Relaxed structures from a DFT study of P on O's site in In2O3 (Ia-3); P relaxed off the site

They can include metastable forms, forms that only their symmetry keeps from distorting, and reference structures, such as a clean host or a free molecule. Many lattices were held, and may come from another functional.

A supercell with the defect (32 In, 47 O and 1 P atoms, charge +1), relaxed in r2SCAN:
80
Lattice="0 0 -10.1756 0 10.1756 0 10.1756 0 0" pbc="T T T"
In 7.571 2.167 -10.155
In 0.011 5.148 -10.15
In 7.612 7.288 -10.167
In 5.092 10.159 -10.161
In 2.618 2.902 -10.139
In 2.569 7.944 -10.141
In 10.166 10.073 -10.117
O 3.692 1.347 -9.182
O 6.511 3.74 -9.22
O 1.429 6.441 -9.18
O 8.719 8.802 -9.162
O 9.21 1.426 -8.89
O 0.963 3.644 -8.902
O 8.831 6.074 -8.756
O 6.049 6.516 -8.833
O 4.112 8.753 -8.815
O 6.406 0.96 -8.744
O 3.772 4.133 -8.744
O 1.344 9.16 -8.729
In 5.091 2.545 -7.973
In 10.161 7.638 -7.951
In 2.246 5.145 -7.673
In 7.277 5.099 -7.661
In 7.922 10.146 -7.654
In 2.874 0.007 -7.634
In 10.17 2.549 -7.361
In 5.085 7.643 -7.281
O 1.327 0.985 -6.588
O 8.823 4.129 -6.588
O 6.026 3.697 -6.458
O 3.761 6.095 -6.506
O 6.4 9.194 -6.495
O 4.131 1.443 -6.418
O 1.006 6.606 -6.428
O 9.162 8.726 -6.408
O 8.647 1.345 -6.206
O 1.455 3.842 -6.209
O 6.534 6.431 -6.061
O 3.636 8.859 -6.049
In 2.6 2.324 -5.196
In 7.56 2.841 -5.215
In 0.014 5.154 -5.223
In 5.123 5.13 -5.082
In 2.555 7.329 -5.068
In 7.6 7.953 -5.063
In 5.043 10.167 -5.068
In 10.091 10.165 -5.146
O 6.474 1.33 -4.126
O 9.432 3.392 -4.111
O 3.76 3.78 -4.136
O 8.755 6.329 -4.118
O 1.411 8.928 -4.078
P 0.4 2.163 -3.944
O 3.616 1.003 -3.651
O 6.562 4.08 -3.694
O 1.341 6.068 -3.689
O 4.115 6.524 -3.736
O 6.023 8.751 -3.732
O 8.789 9.115 -3.643
In 5.094 2.541 -2.897
In 0.002 7.617 -2.889
In 2.878 5.074 -2.559
In 7.955 5.119 -2.522
In 2.264 10.089 -2.46
In 7.283 10.158 -2.54
In 5.09 7.615 -2.188
In 0.038 2.478 -1.653
O 6.037 1.405 -1.36
O 4.132 3.659 -1.363
O 6.419 6.054 -1.427
O 3.779 9.162 -1.389
O 8.779 0.871 -1.297
O 1.381 4.169 -1.328
O 9.191 6.516 -1.345
O 0.985 8.694 -1.322
O 8.699 3.765 -0.997
O 3.655 6.412 -0.971
O 6.513 8.819 -0.962
O 1.547 1.216 -0.856
In 5.088 5.089 -0.008

A supercell with the defect (64 In, 95 O and 1 P atoms, charge +1), relaxed in r2SCAN:
160
Lattice="-10.1756 -10.1756 0 -10.1756 0 -10.1756 0 -10.1756 -10.1756" pbc="T T T"
O -11.589 -11.532 -19.397
O -16.592 -16.243 -18.956
O -14.283 -13.848 -19.009
In -12.402 -10.204 -17.88
In -13.054 -15.271 -17.797
In -10.183 -7.626 -17.579
In -15.253 -12.723 -17.463
O -8.853 -9.188 -16.777
O -16.59 -14.288 -16.71
O -13.92 -11.157 -16.702
O -16.238 -18.915 -16.61
O -14.289 -16.692 -16.61
O -11.165 -11.607 -16.613
O -18.91 -16.526 -16.415
O -11.697 -8.818 -16.42
O -13.825 -13.925 -16.236
In -7.594 -7.855 -15.386
In -12.727 -17.469 -15.256
In -10.173 -15.251 -15.255
In -15.24 -15.246 -15.263
In -17.783 -13.068 -15.269
In -12.736 -12.383 -15.256
In -15.256 -10.183 -15.261
In -10.266 -10.163 -15.333
In -5.137 -10.178 -15.251
O -13.898 -19.014 -14.302
O -16.641 -16.579 -14.315
O -11.599 -13.922 -14.297
O -8.765 -11.396 -14.258
O -13.814 -8.839 -14.3
O -10.936 -6.767 -14.282
P -9.79 -7.997 -14.117
O -11.138 -16.69 -13.936
O -19.023 -14.35 -13.873
O -16.246 -13.839 -13.919
O -14.303 -11.602 -13.917
O -13.909 -16.244 -13.836
O -8.818 -14.228 -13.833
O -11.551 -11.175 -13.826
O -6.571 -9.174 -13.832
In -15.283 -17.804 -13.069
In -10.191 -12.697 -13.059
In -17.483 -15.287 -12.727
In -12.377 -15.261 -12.732
In -13.056 -10.183 -12.703
In -2.896 -10.186 -12.738
In -12.388 -5.065 -12.693
In -7.913 -10.254 -12.625
In -10.17 -17.815 -12.406
In -15.274 -12.723 -12.381
In -5.069 -12.736 -12.365
In -10.136 -7.695 -11.825
O -11.524 -19.384 -11.661
O -8.821 -16.239 -11.663
O -13.927 -14.292 -11.614
O -16.61 -11.154 -11.604
O -6.388 -11.186 -11.568
O -11.156 -13.824 -11.53
O -19.379 -11.629 -11.536
O -9.188 -11.631 -11.485
O -14.288 -8.757 -11.521
O -4.135 -8.763 -11.54
O -6.067 -6.52 -11.522
O -11.145 -3.68 -11.516
O -11.56 -9.299 -11.419
O -8.798 -6.013 -11.446
O -11.602 -16.607 -11.181
O -16.705 -13.93 -11.158
O -6.503 -13.934 -11.142
O -13.849 -11.524 -11.144
O -3.644 -11.528 -11.147
O -11.646 -6.415 -11.145
O -8.633 -8.947 -11.003
In -7.622 -17.475 -10.223
In -15.267 -15.254 -10.189
In -10.176 -15.268 -10.223
In -12.732 -13.066 -10.188
In -17.805 -12.38 -10.181
In -15.273 -10.187 -10.178
In -5.068 -10.185 -10.165
In -2.548 -7.97 -10.222
In -15.255 -5.1 -10.178
In -12.721 -2.888 -10.162
In -7.604 -12.407 -10.14
In -10.179 -10.271 -10.074
In -12.771 -8.017 -10.113
In -7.562 -7.267 -10.097
In -10.157 -5.026 -10.107
O -8.767 -13.926 -9.235
O -11.64 -11.542 -9.151
O -16.683 -8.826 -9.219
O -6.485 -8.838 -9.173
O -13.826 -6.435 -9.198
O -3.67 -6.435 -9.233
O -8.723 -3.729 -9.155
O -9.196 -16.693 -8.93
O -0.974 -8.757 -8.927
O -11.521 -14.297 -8.784
O -14.308 -13.827 -8.839
O -16.243 -11.599 -8.827
O -6.049 -11.604 -8.824
O -3.743 -9.198 -8.78
O -11.14 -8.751 -8.791
O -9.208 -6.522 -8.799
O -8.838 -0.971 -8.783
O -8.819 -11.194 -8.7
O -13.943 -9.224 -8.716
O -6.411 -6.036 -8.717
O -11.514 -4.1 -8.727
In -10.206 -12.738 -7.973
In -15.27 -7.626 -7.975
In -5.073 -7.639 -7.979
In -10.155 -2.521 -7.962
In -7.941 -15.223 -7.717
In -17.483 -10.166 -7.66
In -2.904 -5.072 -7.678
In -12.397 -10.178 -7.585
In -7.277 -10.18 -7.611
In -7.963 -5.078 -7.591
In -5.097 -2.532 -7.287
In -10.17 -7.636 -7.25
O -1.356 -6.044 -6.604
O -9.167 -13.772 -6.463
O -13.947 -11.148 -6.488
O -8.824 -9.207 -6.507
O -4.149 -6.477 -6.461
O -11.513 -6.064 -6.509
O -6.43 -4.087 -6.492
O -11.166 -11.623 -6.409
O -6.039 -8.746 -6.421
O -9.203 -3.636 -6.405
O -6.505 -11.516 -6.052
O -3.652 -3.741 -6.066
O -6.545 -1.322 -6.059
O -11.607 -8.848 -6.021
O -8.733 -6.42 -6.027
In -10.163 -15.204 -5.241
In -2.606 -7.33 -5.232
In -12.733 -12.393 -5.075
In -10.169 -10.202 -5.083
In -7.612 -7.976 -5.08
In -5.071 -5.064 -5.087
In -7.641 -2.843 -5.069
O -8.747 -11.548 -4.116
O -6.457 -6.425 -4.124
O -1.422 -3.842 -4.12
O -9.196 -8.77 -3.762
O -11.529 -11.211 -3.658
O -6.419 -9.2 -3.657
O -3.621 -6.087 -3.699
O -6.046 -3.653 -3.74
O -4.14 -1.425 -3.74
In -10.156 -12.758 -2.898
In -5.056 -7.637 -2.899
In -7.967 -10.189 -2.558
In -7.275 -5.081 -2.559
O -6.032 -6.514 -1.367
O -3.743 -4.124 -1.422
O -8.742 -8.844 -1.005
In -10.177 -10.184 -0.047

A supercell with the defect (32 In, 47 O and 1 P atoms, charge +1), relaxed in HSE06:
80
Lattice="0 0 -10.1514 0 10.1514 0 10.1514 0 0" pbc="T T T"
In 7.559 2.159 -10.138
In 2.615 2.894 -10.121
In 0.017 5.133 -10.131
In 7.599 7.271 -10.146
In 2.566 7.923 -10.12
In 10.145 10.049 -10.098
In 5.085 10.132 -10.14
O 3.687 1.342 -9.164
O 6.5 3.728 -9.204
O 1.431 6.422 -9.16
O 8.704 8.781 -9.142
O 9.19 1.422 -8.876
O 0.965 3.634 -8.887
O 6.041 6.497 -8.815
O 4.103 8.731 -8.797
O 6.395 0.958 -8.73
O 3.766 4.119 -8.73
O 8.815 6.061 -8.744
O 1.344 9.135 -8.715
In 5.083 2.537 -7.962
In 10.142 7.618 -7.939
In 2.244 5.128 -7.659
In 2.871 0.005 -7.62
In 7.264 5.085 -7.65
In 7.907 10.121 -7.64
In 10.149 2.541 -7.348
In 5.076 7.623 -7.268
O 1.326 0.983 -6.58
O 8.805 4.119 -6.584
O 3.755 6.081 -6.495
O 6.388 9.167 -6.485
O 4.121 1.439 -6.408
O 6.018 3.685 -6.45
O 1.006 6.588 -6.417
O 9.142 8.704 -6.398
O 8.628 1.341 -6.2
O 1.456 3.83 -6.201
O 6.52 6.413 -6.051
O 3.631 8.836 -6.039
In 2.599 2.317 -5.187
In 7.546 2.833 -5.211
In 0.018 5.14 -5.218
In 5.114 5.115 -5.077
In 2.552 7.309 -5.061
In 7.585 7.932 -5.057
In 5.036 10.142 -5.061
In 10.069 10.135 -5.14
O 6.46 1.326 -4.12
O 9.421 3.373 -4.132
O 3.757 3.768 -4.127
O 8.739 6.308 -4.109
O 1.412 8.907 -4.068
P 0.4 2.151 -3.95
O 6.553 4.067 -3.691
O 1.343 6.056 -3.685
O 4.108 6.505 -3.732
O 6.014 8.729 -3.728
O 3.612 0.997 -3.645
O 8.77 9.086 -3.64
In 5.087 2.532 -2.896
In 0.006 7.596 -2.886
In 2.877 5.062 -2.557
In 7.933 5.112 -2.517
In 2.267 10.059 -2.456
In 7.269 10.131 -2.538
In 5.082 7.596 -2.188
In 0.044 2.47 -1.664
O 6.03 1.398 -1.362
O 4.126 3.65 -1.365
O 6.407 6.043 -1.425
O 3.775 9.135 -1.387
O 8.764 0.87 -1.3
O 1.384 4.154 -1.328
O 9.171 6.498 -1.346
O 0.989 8.672 -1.322
O 8.688 3.752 -1.012
O 3.652 6.396 -0.975
O 6.501 8.796 -0.965
O 1.544 1.215 -0.868
In 5.079 5.075 -0.012

A supercell with the defect (32 In, 47 O and 1 P atoms, charge +1), relaxed in PBEsol:
80
Lattice="0 0 -10.1698 0 10.1698 0 10.1698 0 0" pbc="T T T"
In 7.573 2.162 -10.154
In 0.014 5.138 -10.15
In 7.612 7.28 -10.167
In 5.093 10.151 -10.161
In 2.619 2.901 -10.139
In 2.569 7.94 -10.142
In 10.164 10.068 -10.116
O 3.694 1.345 -9.182
O 6.51 3.736 -9.22
O 1.429 6.436 -9.182
O 8.719 8.795 -9.162
O 9.207 1.42 -8.885
O 0.969 3.642 -8.899
O 8.829 6.069 -8.759
O 6.05 6.509 -8.834
O 4.112 8.749 -8.815
O 6.406 0.959 -8.744
O 3.774 4.129 -8.745
O 1.348 9.152 -8.73
In 5.093 2.542 -7.978
In 10.159 7.631 -7.956
In 2.245 5.139 -7.674
In 7.276 5.093 -7.664
In 7.924 10.139 -7.653
In 2.879 0.005 -7.636
In 0 2.544 -7.356
In 5.085 7.637 -7.281
O 1.333 0.981 -6.582
O 8.82 4.124 -6.588
O 6.027 3.695 -6.461
O 3.761 6.089 -6.505
O 6.402 9.186 -6.494
O 4.134 1.438 -6.422
O 1.011 6.598 -6.432
O 9.158 8.72 -6.412
O 8.655 1.343 -6.203
O 1.454 3.834 -6.209
O 6.532 6.426 -6.066
O 3.64 8.85 -6.054
In 2.608 2.318 -5.201
In 7.56 2.84 -5.219
In 0.015 5.15 -5.226
In 5.125 5.126 -5.084
In 2.559 7.321 -5.071
In 7.598 7.948 -5.066
In 5.044 10.159 -5.07
In 10.09 10.152 -5.147
O 6.473 1.328 -4.128
O 9.427 3.39 -4.115
O 3.763 3.775 -4.136
O 8.754 6.326 -4.119
O 1.414 8.918 -4.08
P 0.41 2.159 -3.96
O 3.618 1.002 -3.658
O 6.561 4.075 -3.698
O 1.344 6.064 -3.696
O 4.116 6.516 -3.739
O 6.024 8.745 -3.736
O 8.789 9.11 -3.649
In 5.096 2.538 -2.901
In 0.006 7.609 -2.895
In 2.882 5.07 -2.564
In 7.955 5.114 -2.524
In 2.264 10.084 -2.465
In 7.28 10.15 -2.545
In 5.09 7.609 -2.191
In 0.042 2.471 -1.668
O 6.04 1.401 -1.365
O 4.132 3.658 -1.368
O 6.42 6.05 -1.43
O 3.779 9.154 -1.393
O 8.777 0.87 -1.302
O 1.385 4.16 -1.335
O 9.189 6.508 -1.35
O 0.986 8.691 -1.327
O 8.701 3.761 -1
O 3.658 6.407 -0.979
O 6.511 8.812 -0.969
O 1.552 1.213 -0.859
In 5.088 5.085 -0.013
